Relaxed structures: TaSnS2

In TaSnS2, one S atom in 16 was replaced by Se or I. All runs used one cell of 32 atoms, in which the atoms and the lattice relaxed.

Se substituting for S in TaSnS2 (P63/mmc), 1 in 16, relaxed in r2SCAN:
{"group": "P3m1", "cell": {"a": 6.671, "c": 17.627}, "sites": [["S", "1a", 0, 0, 0.1622], ["S", "1a", 0, 0, 0.6639], ["S", "1a", 0, 0, 0.8384], ["S", "3d", 0.0005, 0.5003, 0.8381], ["S", "3d", 0.5001, 0.0001, 0.6622], ["S", "3d", 0.5002, 0.0003, 0.3365], ["S", "3d", 0.5006, 0.0012, 0.1599], ["Se", "1a", 0, 0, 0.3432], ["Sn", "1a", 0, 0, 0.0008], ["Sn", "1a", 0, 0, 0.5071], ["Sn", "3d", 0.5001, 0.0003, 0.9992], ["Sn", "3d", 0.5002, 0.0003, 0.5008], ["Ta", "1b", "1/3", "2/3", 0.7501], ["Ta", "1c", "2/3", "1/3", 0.2484], ["Ta", "3d", 0.1695, 0.3391, 0.248], ["Ta", "3d", 0.3344, 0.1672, 0.7506]]}

Se substituting for S in TaSnS2 (P63/mmc), 1 in 16, relaxed in PBE:
{"group": "P3m1", "cell": {"a": 6.694, "c": 17.781}, "sites": [["S", "1a", 0, 0, 0.1625], ["S", "1a", 0, 0, 0.6641], ["S", "1a", 0, 0, 0.838], ["S", "3d", 0.0006, 0.5003, 0.8378], ["S", "3d", 0.5001, 0.0001, 0.6624], ["S", "3d", 0.5001, 0.0003, 0.3362], ["S", "3d", 0.5006, 0.0012, 0.1602], ["Se", "1a", 0, 0, 0.3432], ["Sn", "1a", 0, 0, 0.0008], ["Sn", "1a", 0, 0, 0.5074], ["Sn", "3d", 0.0004, 0.5002, 0.5006], ["Sn", "3d", 0.5, 0, 0.9992], ["Ta", "1b", "1/3", "2/3", 0.75], ["Ta", "1c", "2/3", "1/3", 0.2485], ["Ta", "3d", 0.1694, 0.3387, 0.2481], ["Ta", "3d", 0.3344, 0.1672, 0.7505]]}

I substituting for S in TaSnS2 (P63/mmc), 1 in 16, relaxed in r2SCAN:
{"group": "P3m1", "cell": {"a": 6.674, "c": 17.929}, "sites": [["I", "1a", 0, 0, 0.35], ["S", "1a", 0, 0, 0.1598], ["S", "1a", 0, 0, 0.669], ["S", "1a", 0, 0, 0.8384], ["S", "3d", 0.0014, 0.5007, 0.8381], ["S", "3d", 0.5002, 0.0004, 0.6643], ["S", "3d", 0.5003, 0.0005, 0.33], ["S", "3d", 0.5007, 0.0014, 0.1548], ["Sn", "1a", 0, 0, 0.5261], ["Sn", "1a", 0, 0, 0.9999], ["Sn", "3d", 0.0003, 0.5002, 0.9969], ["Sn", "3d", 0.5, 0.0001, 0.5095], ["Ta", "1b", "1/3", "2/3", 0.7508], ["Ta", "1c", "2/3", "1/3", 0.2432], ["Ta", "3d", 0.1727, 0.3453, 0.2418], ["Ta", "3d", 0.3368, 0.1684, 0.7521]]}

I substituting for S in TaSnS2 (P63/mmc), 1 in 16, relaxed in PBE:
{"group": "P3m1", "cell": {"a": 6.699, "c": 18.061}, "sites": [["I", "1a", 0, 0, 0.3498], ["S", "1a", 0, 0, 0.1602], ["S", "1a", 0, 0, 0.6692], ["S", "1a", 0, 0, 0.8381], ["S", "3d", 0.0015, 0.5007, 0.838], ["S", "3d", 0.5002, 0.0003, 0.6646], ["S", "3d", 0.5003, 0.0006, 0.3301], ["S", "3d", 0.5007, 0.0013, 0.1553], ["Sn", "1a", 0, 0, 0.5259], ["Sn", "1a", 0, 0, 0.9999], ["Sn", "3d", 0.0003, 0.5002, 0.5085], ["Sn", "3d", 0.0008, 0.5004, 0.9969], ["Ta", "1b", "1/3", "2/3", 0.7509], ["Ta", "1c", "2/3", "1/3", 0.2434], ["Ta", "3d", 0.1725, 0.3451, 0.2421], ["Ta", "3d", 0.3369, 0.1684, 0.7521]]}
